Computed properties of Be3C2Ge (P63/mmc)

This crystal was modelled from Ti3C2Ge (P63/mmc) by replacing Ti by Be.

VASP relaxed the cell in PBEsol, with PBE PAW potentials (Be, C, Ge_d), a 520 eV cutoff, Gaussian smearing of 0.1 eV. A copy was also relaxed with the machine-learned potential PET-OMat-S.

Computing times, on virtual CPUs of a shared server
Method | k-points | One run
PBEsol (VASP) | 14×14×2 | 80 s on 1 CPU
PET-OMat-S | n/a | under 1 s on 1 CPU
One run is the wall time to compute the 12-atom cell from scratch, at fixed geometry with those k-points, plus any analysis of its bands, orbitals and charges, which differs between methods.

The cell's proportions changed by 39% as it relaxed. A machine-learned potential finds that this structure, once disturbed, distorts and gains at least 297 meV per atom. The density of states is a broadened average over interpolated bands, and can be 20% or more from the value at the Fermi level itself. The formation energy's elemental references include diamond-cubic C.

Property | Method and value
Formation energy (eV/atom) | PBEsol gives 0.499, PET-OMat-S gives 0.477
Volume per atom (Å³) | PBEsol gives 8.63, PET-OMat-S gives 9.02
Density of states within 0.4 eV of E_F (states/eV per atom) | PBEsol gives 0.19

It has no band gap in PBEsol.

At 0 K, PET-OMat-S finds it unstable, with imaginary vibration at the zone centre (down to 279i cm⁻¹). In PBEsol it is unstable against its elements.

The crystal is hexagonal (P63/mmc). Its primitive cell in fractional coordinates:
a, b, c = 3.064, 3.064, 12.731 Å; α, β, γ = 90°, 90°, 120°
C 0.6667 0.3333 0.4081
C 0.3333 0.6667 0.5919
C 0.3333 0.6667 0.9081
C 0.6667 0.3333 0.0919
Be 0.6667 0.3333 0.8971
Be 0.3333 0.6667 0.1029
Be 0.3333 0.6667 0.3971
Be 0.6667 0.3333 0.6029
Be 0 0 0
Be 0 0 0.5
Ge 0 0 0.75
Ge 0 0 0.25